Relaxed structures: Gd2Ti2O7

In Gd2Ti2O7, one Gd atom in 8 was replaced by Sr, Zr or Hf. All runs used one cell of 44 atoms, in which the atoms and the lattice relaxed.

Sr substituting for Gd in Gd2Ti2O7 (Fd-3m), 1 in 8, spin-polarized, relaxed in PBEsol:
{"group": "P2/m", "cell": {"a": 7.169, "b": 7.193, "c": 10.154, "beta": 90.28}, "sites": [["Gd", "1b", 0, 0.5, 0], ["Gd", "1e", 0.5, 0.5, 0], ["Gd", "1g", 0.5, 0, 0.5], ["Gd", "4o", 0.2494, 0.2502, 0.75], ["O", "2m", 0.2493, 0, 0.9247], ["O", "2m", 0.259, 0, 0.3179], ["O", "2m", 0.2634, 0, 0.6324], ["O", "2n", 0.249, 0.5, 0.875], ["O", "2n", 0.2506, 0.5, 0.5796], ["O", "2n", 0.2522, 0.5, 0.1663], ["O", "4o", 0.0454, 0.2033, 0.1247], ["O", "4o", 0.0515, 0.3057, 0.3713], ["O", "4o", 0.4515, 0.2986, 0.3755], ["O", "4o", 0.4577, 0.2051, 0.1246], ["Sr", "1c", 0, 0, 0.5], ["Ti", "1a", 0, 0, 0], ["Ti", "1d", 0.5, 0, 0], ["Ti", "1f", 0, 0.5, 0.5], ["Ti", "1h", 0.5, 0.5, 0.5], ["Ti", "4o", 0.2488, 0.2506, 0.2502]]}

Sr substituting for Gd in Gd2Ti2O7 (Fd-3m), 1 in 8, spin-polarized, relaxed in r2SCAN:
{"group": "P2/m", "cell": {"a": 7.207, "b": 7.232, "c": 10.208, "beta": 90.29}, "sites": [["Gd", "1b", 0, 0.5, 0], ["Gd", "1e", 0.5, 0.5, 0], ["Gd", "1g", 0.5, 0, 0.5], ["Gd", "4o", 0.2484, 0.25, 0.7499], ["O", "2m", 0.2493, 0, 0.9254], ["O", "2m", 0.2588, 0, 0.3177], ["O", "2m", 0.2634, 0, 0.6324], ["O", "2n", 0.249, 0.5, 0.8751], ["O", "2n", 0.2505, 0.5, 0.5784], ["O", "2n", 0.2521, 0.5, 0.1677], ["O", "4o", 0.0465, 0.2024, 0.1247], ["O", "4o", 0.0518, 0.3063, 0.3712], ["O", "4o", 0.4506, 0.2996, 0.3754], ["O", "4o", 0.4562, 0.204, 0.1245], ["Sr", "1c", 0, 0, 0.5], ["Ti", "1a", 0, 0, 0], ["Ti", "1d", 0.5, 0, 0], ["Ti", "1f", 0, 0.5, 0.5], ["Ti", "1h", 0.5, 0.5, 0.5], ["Ti", "4o", 0.2489, 0.2505, 0.2503]]}

Zr substituting for Gd in Gd2Ti2O7 (Fd-3m), 1 in 8, spin-polarized, relaxed in PBEsol:
44
Lattice="5.0661 -0.0456 5.0515 5.0737 -0.0538 -5.059 -0.0995 10.1399 0.0083" pbc="T T T"
Ti 6.29 1.239 -3.798
Gd 3.801 3.825 -3.792
O 5.018 0.011 -2.977
O 5.547 2.554 -2.572
O 7.553 0.346 -2.525
O 2.523 5.465 -2.529
O 7.4 7.389 -2.547
O 4.24 7.731 -2.372
O 5.162 5.188 -2.205
Ti 8.862 1.085 -1.267
Gd 3.765 1.25 -1.268
Ti 6.412 3.72 -1.25
Ti 3.825 6.264 -1.343
Gd 6.117 8.772 -1.289
Ti 1.16 8.806 -1.192
Gd 8.824 6.426 -1.079
O 7.63 2.512 -0.539
O 2.325 7.455 -0.265
O 5.056 3.024 -0.067
O 7.946 -0.026 0.02
O 2.942 5.005 0
O 7.172 5.033 -0.015
O 4.979 7.031 0.028
O 9.949 8.152 0.021
O 1.974 10.105 0.03
O 4.906 10.068 0.007
O 0.115 5.209 0.063
O 2.535 2.48 0.466
O 7.482 7.57 0.466
Ti 3.846 3.646 1.245
Zr 1.616 5.999 1.224
Gd 6.325 1.126 1.299
Ti 6.241 6.272 1.281
Gd 3.544 8.887 1.264
Ti 8.695 8.874 1.293
O 5.078 4.952 2.029
O 4.582 2.435 2.495
O 7.585 2.499 2.497
O 2.548 4.633 2.46
O 5.51 7.479 2.61
O 7.425 9.693 2.563
O 4.901 10.032 3.009
Gd 6.24 3.758 3.687
O 5.051 2.005 5.026

Zr substituting for Gd in Gd2Ti2O7 (Fd-3m), 1 in 8, spin-polarized, relaxed in r2SCAN:
44
Lattice="5.0912 -0.0464 5.0759 5.1001 -0.0429 -5.0845 -0.0894 10.1894 -0.0034" pbc="T T T"
Ti 6.334 1.248 -3.807
Gd 3.823 3.853 -3.809
O 5.052 0.011 -3.011
O 5.577 2.559 -2.581
O 7.452 7.441 -2.575
O 7.596 0.36 -2.534
O 2.533 5.515 -2.549
O 4.296 7.769 -2.397
O 5.161 5.207 -2.202
Ti 3.828 6.318 -1.361
Ti 8.88 1.158 -1.252
Gd 3.81 1.271 -1.275
Ti 6.425 3.774 -1.269
Gd 6.172 8.817 -1.303
Gd 8.875 6.441 -1.116
O 7.68 2.535 -0.549
O 2.36 7.487 -0.279
O 5.075 3.042 -0.065
O 8 -0.027 0.037
O -0.001 2.063 -0.018
O 2.956 5.026 -0.017
O 7.21 5.064 -0.016
O 5.015 7.06 0.017
O 10.013 8.169 0.01
O 4.948 10.118 -0.005
O 1.975 10.15 0.018
O 0.118 5.224 0.061
O 2.555 2.482 0.483
O 7.529 7.606 0.465
Ti 3.868 3.668 1.25
Zr 1.632 6.05 1.193
Gd 3.572 8.924 1.248
Gd 6.365 1.119 1.321
Ti 6.272 6.311 1.279
Ti 8.766 8.91 1.268
O 5.108 4.988 2.045
O 2.55 4.688 2.449
O 4.612 2.457 2.514
O 7.633 2.511 2.51
O 5.532 7.529 2.597
O 7.494 9.716 2.566
O 4.952 10.087 3.021
Gd 6.278 3.768 3.709
Ti 6.23 8.858 3.835

Hf substituting for Gd in Gd2Ti2O7 (Fd-3m), 1 in 8, spin-polarized, relaxed in PBEsol:
44
Lattice="5.0645 -0.0456 5.0474 5.0745 -0.0621 -5.0572 -0.1078 10.1399 0.0167" pbc="T T T"
O 4.919 7.983 -4.97
Gd 3.937 3.723 -3.777
Hf 5.846 6.618 -3.747
O 5.039 -0.021 -2.986
O 5.498 2.498 -2.55
O 7.341 7.38 -2.58
O 7.588 0.39 -2.506
O 2.578 2.539 -2.522
O 4.522 7.592 -2.52
O 2.405 9.596 -2.443
O 5.168 5.155 -2.272
Gd 3.829 1.224 -1.259
Ti 8.796 1.272 -1.31
Ti 6.308 3.798 -1.328
Gd 1.36 3.831 -1.228
Ti 3.641 6.337 -1.161
Gd 6.29 8.792 -1.148
O 7.645 2.531 -0.475
O 2.288 7.388 -0.282
O 3.262 4.855 -0.157
O 7.024 5.084 -0.08
O 8.073 -0.02 0.026
O 0.024 2.114 0
O 5.125 2.857 -0.031
O 0.082 5.234 0.029
O 4.942 7.142 0.012
O 4.952 10.055 0.047
O 1.916 10.043 0.06
O 2.562 2.445 0.451
O 7.45 7.61 0.516
Ti 1.242 1.236 1.224
Gd 6.327 1.283 1.233
Ti 3.844 3.663 1.249
Ti 6.294 6.275 1.257
Gd 3.653 8.782 1.274
Ti 8.672 8.908 1.303
O 5.059 4.987 2.067
O 4.723 2.439 2.506
O 2.6 4.395 2.516
O 7.561 5.522 2.504
O 5.359 7.523 2.55
O 4.899 10.042 3.077
Gd 3.71 6.123 3.598
Ti 6.098 8.841 3.778

Hf substituting for Gd in Gd2Ti2O7 (Fd-3m), 1 in 8, spin-polarized, relaxed in r2SCAN:
44
Lattice="5.0876 -0.0417 5.0673 5.1077 -0.0596 -5.0873 -0.1014 10.1893 0.0181" pbc="T T T"
O 4.97 8.014 -4.984
Gd 3.974 3.748 -3.793
Hf 5.875 6.643 -3.743
O 5.059 -0.006 -3.029
O 5.557 2.515 -2.569
O 7.385 7.425 -2.606
O 7.624 0.392 -2.54
O 2.6 2.562 -2.537
O 4.554 7.634 -2.53
O 2.435 9.635 -2.456
O 5.2 5.185 -2.282
Gd 3.83 1.222 -1.272
Ti 6.362 3.775 -1.315
Gd 1.361 3.853 -1.239
Ti 3.675 6.363 -1.154
Gd 6.324 8.841 -1.161
O 7.675 2.557 -0.481
O 2.331 7.442 -0.308
O 3.261 4.89 -0.153
O 7.077 5.108 -0.071
O 8.1 -0.026 0.016
O 0.025 2.137 -0.002
O 5.133 2.898 -0.05
O 0.086 5.264 0.035
O 4.98 7.166 0.013
O 4.98 10.111 0.041
O 1.926 10.109 0.05
O 2.573 2.461 0.465
O 7.497 7.642 0.506
Ti 1.251 1.231 1.228
Gd 6.369 1.325 1.197
Ti 3.844 3.682 1.279
Ti 6.337 6.287 1.252
Gd 3.676 8.839 1.283
Ti 8.715 8.952 1.288
O 5.09 5.025 2.068
O 4.771 2.464 2.485
O 2.624 4.432 2.54
O 7.603 5.57 2.513
O 5.396 7.563 2.558
O 4.922 10.079 3.098
Gd 3.733 6.175 3.625
Ti 3.773 1.317 3.754
Ti 6.145 8.869 3.781
